Relaxed structures: Ti2Fe2Rh2GaAl

One point defect at a time was put into Ti2Fe2Rh2GaAl: Fe-on-Ti antisite (site 1 of 2); Ti vacancy (site 2 of 2); Ti-on-Fe antisite. The perfect cell has 32 atoms. Its lattice was held, and the atoms relaxed.

A neutral Fe-on-Ti antisite (site 1 of 2) in Ti2Fe2Rh2GaAl (P-4m2), 32-atom cell, spin-polarized, relaxed in r2SCAN (doubtful):
{"group": "I-4m2", "cell": {"a": 8.38, "c": 11.851}, "sites": [["Al", "2c", 0, 0.5, 0.25], ["Al", "2d", 0, 0.5, 0.75], ["Al", "4e", 0, 0, 0.2514], ["Fe", "2b", 0, 0, 0.5], ["Fe", "8i", 0, 0.2478, 0.6234], ["Fe", "8i", 0, 0.2494, 0.125], ["Ga", "8g", 0.2499, 0.2499, 0.5], ["Rh", "8i", 0, 0.2491, 0.8739], ["Rh", "8i", 0, 0.2495, 0.3744], ["Ti", "2a", 0, 0, 0], ["Ti", "4f", 0, 0.5, 0.0001], ["Ti", "8h", 0.2496, 0.2504, 0.25]]}

A neutral Fe-on-Ti antisite (site 1 of 2) in Ti2Fe2Rh2GaAl (P-4m2), 32-atom cell, spin-polarized, relaxed in PBEsol:
{"group": "I-4m2", "cell": {"a": 8.342, "c": 11.792}, "sites": [["Al", "2c", 0, 0.5, 0.25], ["Al", "2d", 0, 0.5, 0.75], ["Al", "4e", 0, 0, 0.2514], ["Fe", "2b", 0, 0, 0.5], ["Fe", "8i", 0, 0.2463, 0.377], ["Fe", "8i", 0, 0.2491, 0.8751], ["Ga", "8g", 0.2497, 0.2497, 0.5], ["Rh", "8i", 0, 0.2491, 0.6253], ["Rh", "8i", 0, 0.2497, 0.1262], ["Ti", "2a", 0, 0, 0], ["Ti", "4f", 0, 0.5, 0.5], ["Ti", "8h", 0.2497, 0.2503, 0.75]]}

A neutral Ti vacancy (site 2 of 2) in Ti2Fe2Rh2GaAl (P-4m2), 32-atom cell, spin-polarized, relaxed in r2SCAN (doubtful):
{"group": "I-4m2", "cell": {"a": 8.38, "c": 11.851}, "sites": [["Al", "8h", 0.2496, 0.2504, 0.25], ["Fe", "8i", 0, 0.2518, 0.3741], ["Fe", "8i", 0, 0.2615, 0.8697], ["Ga", "2a", 0, 0, 0], ["Ga", "2b", 0, 0, 0.5], ["Ga", "4f", 0, 0.5, 0.0002], ["Rh", "8i", 0, 0.2492, 0.1261], ["Rh", "8i", 0, 0.25, 0.6263], ["Ti", "2c", 0, 0.5, 0.25], ["Ti", "4e", 0, 0, 0.2522], ["Ti", "8g", 0.2477, 0.2477, 0.5]]}

A neutral Ti vacancy (site 2 of 2) in Ti2Fe2Rh2GaAl (P-4m2), 32-atom cell, spin-polarized, relaxed in PBEsol (doubtful):
{"group": "I-4m2", "cell": {"a": 8.342, "c": 11.792}, "sites": [["Al", "8h", 0.2481, 0.2519, 0.25], ["Fe", "8i", 0, 0.2518, 0.6261], ["Fe", "8i", 0, 0.2568, 0.1281], ["Ga", "2a", 0, 0, 0], ["Ga", "2b", 0, 0, 0.5], ["Ga", "4f", 0, 0.5, 0.0018], ["Rh", "8i", 0, 0.25, 0.8738], ["Rh", "8i", 0, 0.2509, 0.3735], ["Ti", "2d", 0, 0.5, 0.75], ["Ti", "4e", 0, 0, 0.2512], ["Ti", "8g", 0.2488, 0.2488, 0.5]]}

A neutral Ti-on-Fe antisite in Ti2Fe2Rh2GaAl (P-4m2), 32-atom cell, spin-polarized, relaxed in r2SCAN (doubtful):
32
Lattice="8.3803 0 0 0 -8.3803 0 -4.1901 -4.1901 -5.9257" pbc="T T T"
Ti 0 -8.356 -5.911
Ga -2.071 -6.285 -5.907
Ga 2.071 -6.285 -5.907
Ti 0 -4.214 -5.911
Ti 4.19 -10.475 -4.484
Fe 0 -10.475 -4.436
Rh -2.098 -8.388 -4.425
Rh 2.098 -8.388 -4.425
Fe 0 -6.285 -4.446
Fe 4.19 -6.285 -4.434
Rh -2.098 -4.183 -4.425
Rh 2.098 -4.183 -4.425
Al 0 -8.35 -2.975
Ti -2.072 -6.285 -2.977
Ti 2.072 -6.285 -2.977
Al 0 -4.22 -2.975
Al 4.19 -8.323 -2.924
Al 4.19 -4.247 -2.924
Ti -2.039 -2.095 -2.922
Ti 2.039 -2.095 -2.922
Fe 2.096 -8.38 -1.485
Fe 6.284 -8.38 -1.485
Rh 0 -6.285 -1.479
Rh 4.19 -6.285 -1.497
Fe 2.096 -4.191 -1.485
Fe 6.284 -4.191 -1.485
Rh 0 -2.095 -1.508
Rh 4.19 -2.095 -1.513
Ga 2.167 -6.285 -0.044
Ga 6.213 -6.285 -0.044
Ti 0 -4.131 -0.029
Ti 0 -0.06 -0.029

A neutral Ti-on-Fe antisite in Ti2Fe2Rh2GaAl (P-4m2), 32-atom cell, spin-polarized, relaxed in PBEsol:
32
Lattice="8.3422 0 0 0 -8.3422 0 -4.1711 -4.1711 -5.8961" pbc="T T T"
Ti 0 -8.32 -5.88
Ga -2.059 -6.257 -5.876
Ga 2.059 -6.257 -5.876
Ti 0 -4.193 -5.88
Fe 0 -10.428 -4.416
Ti 4.171 -10.428 -4.449
Rh -2.094 -8.351 -4.407
Rh 2.094 -8.351 -4.407
Fe 0 -6.257 -4.422
Fe 4.171 -6.257 -4.416
Rh -2.094 -4.163 -4.407
Rh 2.094 -4.163 -4.407
Al 0 -8.314 -2.965
Ti -2.062 -6.257 -2.963
Ti 2.062 -6.257 -2.963
Al 0 -4.2 -2.965
Al 4.171 -8.284 -2.907
Al 4.171 -4.229 -2.907
Ti -2.032 -2.086 -2.906
Ti 2.032 -2.086 -2.906
Fe 2.087 -8.342 -1.477
Fe 6.256 -8.342 -1.477
Rh 0 -6.257 -1.471
Rh 4.171 -6.257 -1.489
Fe 2.087 -4.171 -1.477
Fe 6.256 -4.171 -1.477
Rh 0 -2.086 -1.495
Rh 4.171 -2.086 -1.502
Ga 2.149 -6.257 -0.041
Ga 6.193 -6.257 -0.041
Ti 0 -4.108 -0.035
Ti 0 -0.063 -0.035
